Crystal record: Ta2NbC3 (P-6)

This crystal was built from Ta2NbN3 (P-6; itself made from TaN by substitution) by replacing N by C.

Structure relaxed by PBE in the program VASP. Also run on that structure: r2SCAN (VASP). Relaxed separately: the machine-learned potential PET-OMat-S.

Computing times, on virtual CPUs of a shared server
Method | k-points | One run
PBE (VASP) | 8×8×12 | 98 s on 1 CPU
r2SCAN (VASP) | 8×8×12 | 3 min on 2 CPUs
PET-OMat-S | n/a | under 1 s on 1 CPU
One run is the wall time to compute the 6-atom cell from scratch, at fixed geometry with those k-points, plus any analysis of its bands, orbitals and charges, which differs between methods.

The density of states is a broadened average over interpolated bands, and can be 20% or more from the value at the Fermi level itself. The formation energy's elemental references include diamond-cubic C.

data_Ta2NbC3
_symmetry_space_group_name_H-M 'P-6'
_symmetry_Int_Tables_number 174
_cell_length_a 5.302
_cell_length_b 5.302
_cell_length_c 3.016
_cell_angle_alpha 90
_cell_angle_beta 90
_cell_angle_gamma 120
loop_
_atom_site_label
_atom_site_fract_x
_atom_site_fract_y
_atom_site_fract_z
C1 0.0726 0.3335 0
Nb1 0 0 0.5
Ta1 0.6667 0.3333 0
Ta2 0.3333 0.6667 0.5

Property | PBE | PET-OMat-S | r2SCAN
Formation energy (eV/atom) | −0.129 | −0.153 | n/a
Volume per atom (Å³) | 12.24 | 12.32 | n/a
Bulk modulus (GPa) | n/a | 251 | n/a
Density of states at E_F (states/eV per atom) | 0.66 | n/a | 0.56

It has no band gap in PBE, and the states at the Fermi level are mainly Ta d and C p.

At 0 K, PET-OMat-S finds no imaginary vibration in a supercell of 48 atoms.